Relaxed structures: MnIr2Ga

In MnIr2Ga, every Ir atom was replaced by Ni, Cu or Pt. Each began in the structure of MnIr2Ga, and the atoms and the lattice relaxed within its symmetry.

MnIr2Ga (P4/mmm), spin-polarized, relaxed in r2SCAN:
{"group": "P4/mmm", "cell": {"a": 4.253, "c": 3.052}, "sites": [["Ga", "1c", 0.5, 0.5, 0], ["Ir", "2e", 0, 0.5, 0.5], ["Mn", "1a", 0, 0, 0]]}

MnIr2Ga (P4/mmm), spin-polarized, relaxed in HSE06:
{"group": "P4/mmm", "cell": {"a": 4.286, "c": 3.046}, "sites": [["Ga", "1c", 0.5, 0.5, 0], ["Ir", "2e", 0, 0.5, 0.5], ["Mn", "1a", 0, 0, 0]]}

MnNi2Ga (P4/mmm), spin-polarized, relaxed in r2SCAN:
{"group": "P4/mmm", "cell": {"a": 3.837, "c": 3.276}, "sites": [["Ga", "1c", 0.5, 0.5, 0], ["Mn", "1a", 0, 0, 0], ["Ni", "2e", 0, 0.5, 0.5]]}

MnNi2Ga (P4/mmm), spin-polarized, relaxed in HSE06 (doubtful: it relaxed to a cell whose proportions differ from the given one's by over 8%):
{"group": "P4/mmm", "cell": {"a": 3.987, "c": 3.144}, "sites": [["Ga", "1c", 0.5, 0.5, 0], ["Mn", "1a", 0, 0, 0], ["Ni", "2e", 0, 0.5, 0.5]]}

MnCu2Ga (P4/mmm), spin-polarized, not the ground state, relaxed in r2SCAN:
{"group": "P4/mmm", "cell": {"a": 3.731, "c": 3.736}, "sites": [["Cu", "2e", 0, 0.5, 0.5], ["Ga", "1c", 0.5, 0.5, 0], ["Mn", "1a", 0, 0, 0]]}

MnCu2Ga (P4/mmm), spin-polarized, not the ground state, relaxed in PBEsol:
{"group": "P4/mmm", "cell": {"a": 3.592, "c": 3.761}, "sites": [["Cu", "2e", 0, 0.5, 0.5], ["Ga", "1c", 0.5, 0.5, 0], ["Mn", "1a", 0, 0, 0]]}

MnCu2Ga (P4/mmm), spin-polarized, not the ground state, relaxed in HSE06 (doubtful: it relaxed to a cell whose proportions differ from the given one's by over 8%):
{"group": "P4/mmm", "cell": {"a": 3.948, "c": 3.57}, "sites": [["Cu", "2e", 0, 0.5, 0.5], ["Ga", "1c", 0.5, 0.5, 0], ["Mn", "1a", 0, 0, 0]]}

MnPt2Ga (P4/mmm), spin-polarized, not the ground state, relaxed in PBEsol:
{"group": "P4/mmm", "cell": {"a": 3.964, "c": 3.656}, "sites": [["Ga", "1c", 0.5, 0.5, 0], ["Mn", "1a", 0, 0, 0], ["Pt", "2e", 0, 0.5, 0.5]]}

MnPt2Ga (P4/mmm), spin-polarized, not the ground state, relaxed in HSE06:
{"group": "P4/mmm", "cell": {"a": 4.044, "c": 3.655}, "sites": [["Ga", "1c", 0.5, 0.5, 0], ["Mn", "1a", 0, 0, 0], ["Pt", "2e", 0, 0.5, 0.5]]}

MnNi2Ga (P4/mmm), held on the lattice of MnIr2Ga, spin-polarized, relaxed in r2SCAN:
{"group": "P4/mmm", "cell": {"a": 4.253, "c": 3.052}, "sites": [["Ga", "1c", 0.5, 0.5, 0], ["Mn", "1a", 0, 0, 0], ["Ni", "2e", 0, 0.5, 0.5]]}

MnNi2Ga (P4/mmm), held on the lattice of MnIr2Ga, spin-polarized, relaxed in PBEsol:
{"group": "P4/mmm", "cell": {"a": 4.223, "c": 3.044}, "sites": [["Ga", "1c", 0.5, 0.5, 0], ["Mn", "1a", 0, 0, 0], ["Ni", "2e", 0, 0.5, 0.5]]}

MnNi2Ga (P4/mmm), held on the lattice of MnIr2Ga, spin-polarized, relaxed in HSE06:
{"group": "P4/mmm", "cell": {"a": 4.286, "c": 3.046}, "sites": [["Ga", "1c", 0.5, 0.5, 0], ["Mn", "1a", 0, 0, 0], ["Ni", "2e", 0, 0.5, 0.5]]}
